SnGe2TiO8 (Cmm2)

SnGe2TiO8 was derived from SnGe2SiO8 (Cmm2; itself made from GeO2 by substitution) by replacing Si by Ti.

Method
We optimised the atoms and lattice with plane-wave PBEsol in VASP, keeping the symmetry. For comparison we relaxed it with the machine-learned potential PET-MAD-S 1.6.

Computing times, on virtual CPUs of a shared server
Method | k-points | One run
PBEsol (VASP) | 7×7×5 | 5.5 min on 1 CPU
PET-MAD-S 1.6 | n/a | under 1 s on 1 CPU
One run is the wall time to compute the 12-atom cell from scratch, at fixed geometry with those k-points, plus any analysis of its bands, orbitals and charges, which differs between methods.

Properties
Property | Method and value
Band gap (eV) | PBEsol gives 1.59
Formation energy (eV/atom) | PBEsol gives −2.084
Volume per atom (Å³) | PBEsol gives 10.35, PET-MAD-S 1.6 gives 10.27
Bulk modulus (GPa) | PET-MAD-S 1.6 gives 225
Harmonic-mean electron mass (m_e) | PBEsol gives 0.949
Harmonic-mean hole mass (m_e) | PBEsol gives 1.50

In PBEsol the gap is indirect; the valence edge is mainly O p; the conduction edge is mainly Ti d.

Stability
At 0 K, PET-MAD-S 1.6 finds no imaginary vibration in a supercell of 48 atoms.

Structure
The crystal is orthorhombic, Cmm2 (No. 35), with a = 6.412 Å, b = 6.456 Å, c = 6.002 Å. Its sites are O 4d (0.299, 0, 0.983), 4e (0, 0.197, 0.753), 4d (0.305, 0, 0.519), 4e (0, 0.182, 0.243); Ti 2a (0, 0, 0.510); Ge 2b (0, 1/2, 0.752), 2a (0, 0, 0.994); Sn 2b (0, 1/2, 0.249). Ti has 6 O at 1.94 to 1.99 Å; Sn has 6 O at 2.05 Å; Ge has 6 O at 1.88 to 1.96 Å.